Sn3Cd2SeTe4 (R3m)

Sn3Cd2SeTe4 was built from Pb3Zn2SeTe4 (R3m; itself made from PbTe by substitution) by replacing Pb by Sn, then replacing Zn by Cd.

VASP relaxed the cell in PBEsol, with PBE PAW potentials (Se, Cd, Sn_d, Te), a 450 eV cutoff, Gaussian smearing of 0.1 eV. That geometry also served for the hybrid HSE06 (VASP). A copy was also relaxed with the machine-learned potential PET-MAD-S 1.6.

Computing times, on virtual CPUs of a shared Intel Xeon server
Method | k-points | One run
PBEsol (VASP) | 9×9×9 | 2.3 min on 6 CPUs
r2SCAN (VASP) | 9×9×9 | 7.3 min on 8 CPUs
rMS-RPBEl (VASP) | 9×9×9 | 6.2 min on 8 CPUs
HSE06 (VASP) | 8×8×8 | 4.1 h on 16 CPUs
PET-MAD-S 1.6 | n/a | under 1 s on 1 CPU
One run is the wall time to compute the 10-atom cell from scratch, at fixed geometry with those k-points, plus any analysis of its bands, orbitals and charges, which differs between methods. HSE06 (VASP) takes its exact exchange from every second k-point along each axis.

HSE06 tends to make a metal's bands too wide and its moments too large, so a GGA is often nearer to measurement. The density of states is a broadened average over interpolated bands, and can be 20% or more from the value at the Fermi level itself.

Method | Formation energy (eV/atom) | Volume per atom (Å³) | Bulk modulus (GPa) | Density of states at E_F (states/eV per atom)
PBEsol | −0.317 | 28.39 | n/a | 0.10
HSE06 | n/a | n/a | n/a | 0.04
PET-MAD-S 1.6 | −0.362 | 29.68 | 45 | n/a

It has no band gap in PBEsol. It has none in HSE06 either.

At 0 K, PET-MAD-S 1.6 finds no imaginary vibration in a supercell of 40 atoms.

data_Sn3Cd2SeTe4
_symmetry_space_group_name_H-M 'R3m'
_symmetry_Int_Tables_number 160
_cell_length_a 4.332
_cell_length_b 4.332
_cell_length_c 52.39
_cell_angle_alpha 90
_cell_angle_beta 90
_cell_angle_gamma 120
loop_
_atom_site_label
_atom_site_fract_x
_atom_site_fract_y
_atom_site_fract_z
Cd1 0 0 0.4997
Cd2 0 0 0.1021
Se1 0 0 0.5987
Te1 0 0 0.9988
Te2 0 0 0.1986
Te3 0 0 0.8009
Te4 0 0 0.4032
Sn1 0 0 0.2963
Sn2 0 0 0.9007
Sn3 0 0 0.7011